Relaxed structures: InGaAl2N4

Biaxial strain was applied to InGaAl2N4 in the (11-20) plane. Positive strain is tensile. Indices refer to the conventional cell of the ordered crystal (P3m1). The atoms and the rest of the lattice relaxed, so that the only stress is the imposed one.

InGaAl2N4 (P3m1), relaxed in PBEsol (Quantum ESPRESSO):
{"group": "P3m1", "cell": {"a": 3.223, "c": 21.13}, "sites": [["Al", "1b", "1/3", "2/3", 0.1252], ["Al", "1b", "1/3", "2/3", 0.3861], ["Al", "1b", "1/3", "2/3", 0.6251], ["Al", "1b", "1/3", "2/3", 0.8643], ["Ga", "1a", 0, 0, 0.5051], ["Ga", "1a", 0, 0, 0.7443], ["In", "1a", 0, 0, 0.2547], ["In", "1a", 0, 0, 0.9938], ["N", "1a", 0, 0, 0.1517], ["N", "1a", 0, 0, 0.4127], ["N", "1a", 0, 0, 0.6518], ["N", "1a", 0, 0, 0.8908], ["N", "1b", "1/3", "2/3", 0.0367], ["N", "1b", "1/3", "2/3", 0.2975], ["N", "1b", "1/3", "2/3", 0.5356], ["N", "1b", "1/3", "2/3", 0.7747]]}

InGaAl2N4 (P3m1), -1% biaxial strain in the (11-20) plane, relaxed in PBEsol (Quantum ESPRESSO):
{"group": "Cm", "cell": {"a": 5.526, "b": 3.246, "c": 20.919, "beta": 90.0}, "sites": [["Al", "2a", 0.0002, 0, 0.3864], ["Al", "2a", 0.0003, 0, 0.1254], ["Al", "2a", 0.0004, 0, 0.6253], ["Al", "2a", 0.0005, 0, 0.8644], ["Ga", "2a", 0.1662, 0.5, 0.5054], ["Ga", "2a", 0.1664, 0.5, 0.7444], ["In", "2a", 0.1654, 0.5, 0.2548], ["In", "2a", 0.1655, 0.5, 0.9939], ["N", "2a", 0.0018, 0, 0.5355], ["N", "2a", 0.002, 0, 0.7745], ["N", "2a", 0.002, 0, 0.2974], ["N", "2a", 0.0022, 0, 0.0364], ["N", "2a", 0.1649, 0.5, 0.4126], ["N", "2a", 0.1651, 0.5, 0.1515], ["N", "2a", 0.1651, 0.5, 0.6516], ["N", "2a", 0.1653, 0.5, 0.8905]]}

InGaAl2N4 (P3m1), +1% biaxial strain in the (11-20) plane, relaxed in PBEsol (Quantum ESPRESSO):
{"group": "Cm", "cell": {"a": 5.638, "b": 3.201, "c": 21.342, "beta": 90.0}, "sites": [["Al", "2a", 0.0002, 0, 0.8749], ["Al", "2a", 0.0002, 0, 0.6142], ["Al", "2a", 0.0003, 0, 0.3751], ["Al", "2a", 0.0004, 0, 0.1359], ["Ga", "2a", 0.3331, 0, 0.4952], ["Ga", "2a", 0.3331, 0, 0.2559], ["In", "2a", 0.3322, 0, 0.7454], ["In", "2a", 0.3322, 0, 0.0062], ["N", "2a", 0.0016, 0, 0.4642], ["N", "2a", 0.0017, 0, 0.2251], ["N", "2a", 0.0019, 0, 0.7024], ["N", "2a", 0.0019, 0, 0.9632], ["N", "2a", 0.3319, 0, 0.5872], ["N", "2a", 0.3319, 0, 0.8481], ["N", "2a", 0.332, 0, 0.348], ["N", "2a", 0.3321, 0, 0.109]]}

InGaAl2N4 (P3m1), +2% biaxial strain in the (11-20) plane, relaxed in PBEsol (Quantum ESPRESSO):
{"group": "Cm", "cell": {"a": 5.693, "b": 3.182, "c": 21.553, "beta": 90.0}, "sites": [["Al", "2a", 0.0004, 0, 0.6144], ["Al", "2a", 0.0005, 0, 0.8751], ["Al", "2a", 0.0005, 0, 0.3753], ["Al", "2a", 0.0006, 0, 0.136], ["Ga", "2a", 0.3327, 0, 0.4953], ["Ga", "2a", 0.3328, 0, 0.256], ["In", "2a", 0.3312, 0, 0.7455], ["In", "2a", 0.3313, 0, 0.0063], ["N", "2a", 0.0029, 0, 0.4641], ["N", "2a", 0.0031, 0, 0.2249], ["N", "2a", 0.0036, 0, 0.7023], ["N", "2a", 0.0037, 0, 0.9631], ["N", "2a", 0.3308, 0, 0.5871], ["N", "2a", 0.3309, 0, 0.848], ["N", "2a", 0.3309, 0, 0.3478], ["N", "2a", 0.331, 0, 0.1088]]}

InGaAl2N4 (P3m1), +2% biaxial strain in the (11-20) plane, other dimensions held, relaxed in PBEsol (Quantum ESPRESSO):
{"group": "Cm", "cell": {"a": 5.693, "b": 3.223, "c": 21.553, "beta": 90.0}, "sites": [["Al", "2a", 0.0002, 0, 0.8751], ["Al", "2a", 0.0002, 0, 0.1359], ["Al", "2a", 0.0003, 0, 0.6144], ["Al", "2a", 0.0003, 0, 0.3752], ["Ga", "2a", 0.3331, 0, 0.2559], ["Ga", "2a", 0.3331, 0, 0.4952], ["In", "2a", 0.332, 0, 0.006], ["In", "2a", 0.3321, 0, 0.7452], ["N", "2a", 0.0018, 0, 0.225], ["N", "2a", 0.0018, 0, 0.4642], ["N", "2a", 0.0022, 0, 0.9632], ["N", "2a", 0.0022, 0, 0.7025], ["N", "2a", 0.3318, 0, 0.8481], ["N", "2a", 0.3319, 0, 0.5872], ["N", "2a", 0.3319, 0, 0.1089], ["N", "2a", 0.3319, 0, 0.348]]}
